Relaxed structures: Hf2P3I3

Sheets with different numbers of (001) layers were taken from layered Hf2P3I3, stacked as in the bulk. Indices refer to the conventional cell of the ordered crystal (Pm). Each sheet stands free in vacuum, and its atoms and in-plane lattice relaxed.

Hf2P3I3 (Pm), relaxed in PBE+D3(BJ) (GPAW):
{"group": "Pm", "cell": {"a": 5.87, "b": 3.805, "c": 9.084, "beta": 96.85}, "sites": [["Hf", "1a", 0.8319, 0, 0.7114], ["Hf", "1b", 0.2014, 0.5, 0.2937], ["I", "1a", 0.2508, 0, 0.5535], ["I", "1b", 0.557, 0.5, 0.8704], ["I", "1b", 0.7298, 0.5, 0.4354], ["P", "1a", 0.0005, 0, 0.1386], ["P", "1a", 0.3737, 0, 0.1569], ["P", "1b", 0.0548, 0.5, 0.8402]]}

A sheet of Hf2P3I3 (Pm), 1 layer, unstable to distortion according to a learned potential, relaxed in PBE+D3(BJ) (GPAW) (doubtful: differences from other cells or methods may come from unequal k-meshes, smearings or other settings):
8
Lattice="3.8189 0 0 0 5.8085 0 0 0 19.6093" pbc="T T F"
P 0 5.601 6.537
P 0 1.978 6.557
Hf 1.909 0.87 7.848
I 1.909 3.781 9.154
I 0 0.876 10.222
Hf 0 4.023 11.623
P 1.909 5.145 12.858
I 1.909 2.228 13.089

A sheet of Hf2P3I3 (Pm), 2 layers, relaxed in PBE+D3(BJ) (GPAW) (doubtful: the cells may differ in a second way, such as a distortion that only some of them made, so their differences needn't come from the stated change):
16
Lattice="3.8113 0 0 0 5.7994 0 0 0 28.682" pbc="T T F"
P 0 1.98 6.526
P 0 5.6 6.51
Hf 1.906 0.879 7.826
I 1.906 3.78 9.115
I 0 0.881 10.204
Hf 0 3.99 11.591
P 1.906 5.143 12.796
I 1.906 2.242 13.071
P 0 4.473 15.603
P 0 0.862 15.703
Hf 1.906 5.518 16.96
I 1.906 2.633 18.251
I 0 5.529 19.323
Hf 0 2.872 20.725
P 1.906 3.995 21.961
I 1.906 1.078 22.192

A sheet of Hf2P3I3 (Pm), 3 layers, relaxed in PBE+D3(BJ) (GPAW) (doubtful: the cells may differ in a second way, such as a distortion that only some of them made, so their differences needn't come from the stated change):
24
Lattice="3.8084 0 0 0 5.7947 0 0 0 37.7547" pbc="T T F"
P 0 1.986 6.498
P 0 5.602 6.483
Hf 1.904 0.885 7.799
I 1.904 3.784 9.087
I 0 0.887 10.178
Hf 0 3.992 11.567
P 1.904 5.147 12.77
I 1.904 2.247 13.049
P 0 4.484 15.572
P 0 0.872 15.672
Hf 1.904 5.53 16.934
I 1.904 2.642 18.209
I 0 5.536 19.301
Hf 0 2.847 20.686
P 1.904 4.001 21.893
I 1.904 1.101 22.168
P 0 3.325 24.704
P 0 5.513 24.803
Hf 1.904 4.371 26.061
I 1.904 1.488 27.353
I 0 4.381 28.427
Hf 0 1.721 29.828
P 1.904 2.844 31.066
I 1.904 5.724 31.298
